Relaxed structures: CaCu2Zn2

One point defect at a time was put into CaCu2Zn2: Cu vacancy (6-fold site); Zn vacancy (5-fold site). The perfect cell has 30 atoms. Its lattice was held, and the atoms relaxed.

CaCu2Zn2 (I4/mmm), relaxed in r2SCAN+D3(BJ):
{"group": "I4/mmm", "cell": {"a": 4.101, "c": 20.103}, "sites": [["Ca", "4e", 0, 0, 0.1275], ["Cu", "4d", 0, 0.5, 0.25], ["Cu", "4e", 0, 0, 0.4337], ["Zn", "4c", 0, 0.5, 0], ["Zn", "4e", 0, 0, 0.3146]]}

A neutral Cu vacancy (6-fold site) in CaCu2Zn2 (I4/mmm), 30-atom cell, relaxed in r2SCAN:
{"group": "Fmm2", "cell": {"a": 5.865, "b": 17.595, "c": 20.161}, "sites": [["Ca", "4a", 0, 0, 0.1218], ["Ca", "4a", 0, 0, 0.8741], ["Ca", "8c", 0, 0.1654, 0.6286], ["Ca", "8c", 0, 0.1741, 0.369], ["Cu", "4a", 0, 0, 0.5704], ["Cu", "8b", 0.25, 0.25, 0.2479], ["Cu", "8c", 0, 0.1616, 0.9326], ["Cu", "8c", 0, 0.1654, 0.0622], ["Cu", "16e", 0.2145, 0.0733, 0.2555], ["Zn", "4a", 0, 0, 0.3431], ["Zn", "4a", 0, 0, 0.6926], ["Zn", "8b", 0.25, 0.25, 0.4965], ["Zn", "8c", 0, 0.1589, 0.8074], ["Zn", "8c", 0, 0.1641, 0.1848], ["Zn", "16e", 0.2296, 0.0803, 0.4962]]}

A neutral Cu vacancy (6-fold site) in CaCu2Zn2 (I4/mmm), 30-atom cell, relaxed in PBEsol:
{"group": "Fmm2", "cell": {"a": 5.801, "b": 17.403, "c": 20.203}, "sites": [["Ca", "4a", 0, 0, 0.1222], ["Ca", "4a", 0, 0, 0.8735], ["Ca", "8c", 0, 0.1657, 0.6282], ["Ca", "8c", 0, 0.1745, 0.3691], ["Cu", "4a", 0, 0, 0.5714], ["Cu", "8b", 0.25, 0.25, 0.2479], ["Cu", "8c", 0, 0.1616, 0.9321], ["Cu", "8c", 0, 0.1643, 0.0621], ["Cu", "16e", 0.2145, 0.0734, 0.2561], ["Zn", "4a", 0, 0, 0.3453], ["Zn", "4a", 0, 0, 0.6922], ["Zn", "8b", 0.25, 0.25, 0.4966], ["Zn", "8c", 0, 0.1592, 0.8084], ["Zn", "8c", 0, 0.1637, 0.1839], ["Zn", "16e", 0.2298, 0.0793, 0.4952]]}

A neutral Cu vacancy (6-fold site) in CaCu2Zn2 (I4/mmm), 30-atom cell, relaxed in r2SCAN+D3(BJ):
{"group": "Fmm2", "cell": {"a": 5.8, "b": 17.399, "c": 20.103}, "sites": [["Ca", "4a", 0, 0, 0.1213], ["Ca", "4a", 0, 0, 0.8742], ["Ca", "8c", 0, 0.1654, 0.628], ["Ca", "8c", 0, 0.1746, 0.3691], ["Cu", "4a", 0, 0, 0.5712], ["Cu", "8b", 0.25, 0.25, 0.2476], ["Cu", "8c", 0, 0.1616, 0.9318], ["Cu", "8c", 0, 0.1645, 0.0621], ["Cu", "16e", 0.2133, 0.0727, 0.2565], ["Zn", "4a", 0, 0, 0.3477], ["Zn", "4a", 0, 0, 0.6926], ["Zn", "8b", 0.25, 0.25, 0.4965], ["Zn", "8c", 0, 0.1589, 0.8075], ["Zn", "8c", 0, 0.1635, 0.1843], ["Zn", "16e", 0.2287, 0.0796, 0.4949]]}

A neutral Zn vacancy (5-fold site) in CaCu2Zn2 (I4/mmm), 30-atom cell, relaxed in r2SCAN:
{"group": "Fmm2", "cell": {"a": 5.865, "b": 17.595, "c": 20.161}, "sites": [["Ca", "4a", 0, 0, 0.1226], ["Ca", "4a", 0, 0, 0.8747], ["Ca", "8c", 0, 0.1657, 0.6311], ["Ca", "8c", 0, 0.1673, 0.3686], ["Cu", "4a", 0, 0, 0.4349], ["Cu", "4a", 0, 0, 0.5678], ["Cu", "8b", 0.25, 0.25, 0.2507], ["Cu", "8c", 0, 0.1661, 0.9294], ["Cu", "8c", 0, 0.1679, 0.0666], ["Cu", "16e", 0.2099, 0.0696, 0.2554], ["Zn", "4a", 0, 0, 0.6912], ["Zn", "8b", 0.25, 0.25, 0.4978], ["Zn", "8c", 0, 0.157, 0.8052], ["Zn", "8c", 0, 0.1645, 0.1889], ["Zn", "16e", 0.2417, 0.0874, 0.499]]}

A neutral Zn vacancy (5-fold site) in CaCu2Zn2 (I4/mmm), 30-atom cell, relaxed in PBEsol:
{"group": "Fmm2", "cell": {"a": 5.801, "b": 17.403, "c": 20.203}, "sites": [["Ca", "4a", 0, 0, 0.1238], ["Ca", "4a", 0, 0, 0.8736], ["Ca", "8c", 0, 0.1657, 0.6303], ["Ca", "8c", 0, 0.1682, 0.3693], ["Cu", "4a", 0, 0, 0.4275], ["Cu", "4a", 0, 0, 0.5703], ["Cu", "8b", 0.25, 0.25, 0.2504], ["Cu", "8c", 0, 0.1651, 0.9301], ["Cu", "8c", 0, 0.1663, 0.0661], ["Cu", "16e", 0.2103, 0.0704, 0.2568], ["Zn", "4a", 0, 0, 0.692], ["Zn", "8b", 0.25, 0.25, 0.4981], ["Zn", "8c", 0, 0.1579, 0.8068], ["Zn", "8c", 0, 0.1642, 0.1876], ["Zn", "16e", 0.2409, 0.0841, 0.4984]]}

A neutral Zn vacancy (5-fold site) in CaCu2Zn2 (I4/mmm), 30-atom cell, relaxed in r2SCAN+D3(BJ):
{"group": "Fmm2", "cell": {"a": 5.8, "b": 17.399, "c": 20.103}, "sites": [["Ca", "4a", 0, 0, 0.123], ["Ca", "4a", 0, 0, 0.8743], ["Ca", "8c", 0, 0.1656, 0.6305], ["Ca", "8c", 0, 0.1678, 0.3692], ["Cu", "4a", 0, 0, 0.4301], ["Cu", "4a", 0, 0, 0.5691], ["Cu", "8b", 0.25, 0.25, 0.2506], ["Cu", "8c", 0, 0.1656, 0.9294], ["Cu", "8c", 0, 0.167, 0.0666], ["Cu", "16e", 0.2102, 0.07, 0.2564], ["Zn", "4a", 0, 0, 0.6915], ["Zn", "8b", 0.25, 0.25, 0.498], ["Zn", "8c", 0, 0.1575, 0.8061], ["Zn", "8c", 0, 0.1642, 0.1883], ["Zn", "16e", 0.2415, 0.0855, 0.4986]]}
